Trigonal Hf2Si3Ge5 from first principles

This crystal was modelled from Sn2Si3Ge5 (R3m; itself made from SiGe by substitution) by replacing Sn by Hf.

VASP relaxed the cell in PBE, with PBE PAW potentials (Si, Ge_d, Hf_pv), a 500 eV cutoff, Gaussian smearing of 0.1 eV. That geometry also served for r2SCAN+rVV10 (VASP). A copy was also relaxed with the machine-learned potential PET-MAD-S 1.6.

Computing times, on virtual CPUs of a shared server
Method | k-points | One run
PBE (VASP) | 9×9×9 | 3.7 min on 6 CPUs
r2SCAN+rVV10 (VASP) | 9×9×9 | 13 min on 6 CPUs
PET-MAD-S 1.6 | n/a | under 1 s on 1 CPU
One run is the wall time to compute the 10-atom cell from scratch, at fixed geometry with those k-points, plus any analysis of its bands, orbitals and charges, which differs between methods.

A machine-learned potential finds that this structure, once disturbed, distorts and gains at least 262 meV per atom.

data_Hf2Si3Ge5
_symmetry_space_group_name_H-M 'R3m'
_symmetry_Int_Tables_number 160
_cell_length_a 4.019
_cell_length_b 4.019
_cell_length_c 52.187
_cell_angle_alpha 90
_cell_angle_beta 90
_cell_angle_gamma 120
loop_
_atom_site_label
_atom_site_fract_x
_atom_site_fract_y
_atom_site_fract_z
Si1 0 0 0.9945
Si2 0 0 0.2047
Si3 0 0 0.5995
Ge1 0 0 0.3434
Ge2 0 0 0.751
Ge3 0 0 0.1585
Ge4 0 0 0.553
Ge5 0 0 0.9479
Hf1 0 0 0.3956
Hf2 0 0 0.8018

Hf has 4 Ge at 2.59 to 2.72 Å; Si has 4 Ge at 2.41 to 2.46 Å.

At 0 K, PET-MAD-S 1.6 finds it unstable, with imaginary vibration at the zone centre (down to 30i cm⁻¹). In PBE it is unstable against its elements.

Property | Method and value
Band gap (eV) | PBE gives 0.10, r2SCAN+rVV10 gives 0.19
Formation energy (eV/atom) | PBE gives 0.215, PET-MAD-S 1.6 gives 0.191
Volume per atom (Å³) | PBE gives 24.34, PET-MAD-S 1.6 gives 23.86